Relaxed structures: Pb3SnO6

In Pb3SnO6, every Pb atom was replaced by Si or Ge. Each began in the structure of Pb3SnO6, and the atoms and the lattice relaxed within its symmetry.

Pb3SnO6 (R-3), relaxed in PBEsol:
{"group": "R-3", "cell": {"a": 5.936, "c": 14.174}, "sites": [["O", "18f", 0.0263, 0.4387, 0.2565], ["Pb", "3a", 0, 0, 0], ["Pb", "6c", 0, 0, 0.2665], ["Sn", "3b", 0, 0, 0.5]]}

Si3SnO6 (R-3m), relaxed in r2SCAN:
{"group": "R-3m", "cell": {"a": 5.224, "c": 14.544}, "sites": [["O", "18h", 0.013, 0.5065, 0.2696], ["Si", "3a", 0, 0, 0], ["Si", "6c", 0, 0, 0.3129], ["Sn", "3b", 0, 0, 0.5]]}
